Na2TeBr4I2 (C2/m)

This crystal was derived from K2TeBr4I2 (C2/m) by replacing K by Na.

We optimised the atoms and lattice with plane-wave r2SCAN in our DFT code, keeping the symmetry. We then ran the hybrid HSE06 (our DFT code) on the result. For comparison we relaxed it with PBEsol (our DFT code).

Computing times, on virtual CPUs of a shared AMD EPYC server
Method | k-points | One run
r2SCAN (our DFT code) | 4×4×4 | 71 s on 1 CPU
PBEsol (our DFT code) | 4×4×4 | 36 s on 1 CPU
SCAN (VASP) | 4×4×4 | not given
v2-sregTM (VASP) | 4×4×4 | not given
HSE06 (our DFT code) | 2×2×2 | 51 s on 1 CPU
HSEsol (VASP) | 2×2×2 | not given
One run is the wall time to compute the 9-atom cell from scratch, at fixed geometry with those k-points, plus any analysis of its bands, orbitals and charges, which differs between methods.

Spin-orbit coupling is left out of the properties listed below, though the crystal holds I and Te. The formation energy's elemental references include the Br2 molecule and the I2 molecule.

Property | r2SCAN | HSE06 | PBEsol
Band gap (eV) | 1.99 | 2.55 | 1.73
Formation energy (eV/atom) | −1.041 | n/a | −0.963
Volume per atom (Å³) | 34.82 | n/a | 33.10
Mean static permittivity | 9.8 | n/a | n/a
Bulk modulus (GPa) | n/a | n/a | 13
Harmonic-mean electron mass (m_e) | 0.775 | n/a | 0.660

In r2SCAN the gap is indirect; the valence edge is mainly I p; the conduction edge is mainly Te p and Br p. The machine-learned potential PET-OMAD-S+D3(BJ) disagrees on the volume per atom, giving 30.52 Å³.

At 0 K, r2SCAN finds no imaginary vibration at the zone centre, though PBEsol finds a vibration that is very soft or unstable.

The crystal is monoclinic (C2/m). Its primitive cell in extended XYZ format, in Å:
9
Lattice="6.6137 -3.9042 0.1936 6.6137 3.9042 0.1936 -4.162 0 5.9468" pbc="T T T"
Na -0.167 0 5.078
Na 9.233 0 1.256
Br 4.11 -1.992 5.099
Br 4.955 1.992 1.235
Br 4.955 -1.992 1.235
Br 4.11 1.992 5.099
Te 0 0 0
I 1.668 0 2.438
I 7.398 0 3.896